In4BP2As3 (R3m)

This crystal was derived from In4AlP2As3 (R3m; itself made from InAs by substitution) by replacing Al by B.

Method
We optimised the atoms and lattice with plane-wave r2SCAN, keeping the symmetry. For comparison we relaxed it with PBEsol and the machine-learned potential PET-OMat-S.

Computing times, on virtual CPUs of a shared AMD EPYC server
Method | k-points | One run
r2SCAN | 9×9×9 | 2.6 min on 2 CPUs
PBEsol | 9×9×9 | 2.3 min on 1 CPU
HSE06 | 9×9×9 | 2.3 min on 16 CPUs
PET-OMat-S | n/a | under 1 s on 1 CPU
One run is the wall time to compute the 10-atom cell from scratch, at fixed geometry with those k-points, plus any analysis of its bands, orbitals and charges, which differs between methods.

A machine-learned potential finds that this structure, once disturbed, distorts and gains at least 46 meV per atom. The formation energy's elemental references include orthorhombic P. The hardness isn't simulated, but is estimated as 0.151 times the shear modulus, by Teter's empirical rule. In tests on known covalent crystals, that was typically within 20% of the measured hardness, and at times 50% off. It leaves out the hardening of real samples by alloying, dopants and other defects.

Structure
The crystal is trigonal (R3m). Its primitive cell in fractional coordinates:
a, b, c = 4.098, 4.098, 17.043 Å; α, β, γ = 90°, 96.9°, 120°
B 0.8958 0.4479 0.3437
P 0.0077 0.0038 0.0115
P 0.3943 0.1971 0.5914
As 0.2016 0.6008 0.8025
As 0.5871 0.7935 0.3806
As 0.8149 0.4074 0.2223
In 0.305 0.6525 0.9575
In 0.4944 0.2472 0.7415
In 0.6915 0.8457 0.5372
In 0.1078 0.0539 0.1617

Properties
Property | r2SCAN | PBEsol | PET-OMat-S
Formation energy (eV/atom) | −0.119 | 0.032 | 0.009
Volume per atom (Å³) | 24.54 | 24.17 | 25.24
Bulk modulus (GPa) | n/a | 66 | 58
Vickers hardness estimate (GPa) | n/a | 4.3 | 4.1

It has no band gap in r2SCAN. It has none in HSE06 either.

Stability
At 0 K, PBEsol finds no imaginary vibration at the zone centre.